Relaxed structures: Mg2SnSiN4

One point defect at a time was put into Mg2SnSiN4: Sn-on-Si antisite; Sn vacancy; Si-on-Sn antisite. The perfect cell has 32 atoms. Its lattice was held, and the atoms relaxed.

A neutral Sn-on-Si antisite in Mg2SnSiN4 (I-4), 32-atom cell, relaxed in PBEsol (VASP):
{"group": "I-4", "cell": {"a": 6.662, "c": 17.596}, "sites": [["Mg", "4e", 0, 0, 0.2559], ["Mg", "4f", 0, 0.5, 0.5003], ["Mg", "8g", 0.2448, 0.754, 0.8708], ["N", "8g", 0.0006, 0.2488, 0.4335], ["N", "8g", 0.001, 0.7814, 0.9433], ["N", "8g", 0.002, 0.2736, 0.1987], ["N", "8g", 0.0029, 0.7165, 0.6931], ["Si", "2a", 0, 0, 0], ["Si", "2c", 0, 0.5, 0.25], ["Si", "2d", 0, 0.5, 0.75], ["Sn", "2b", 0, 0, 0.5], ["Sn", "8g", 0.2407, 0.758, 0.1288]]}
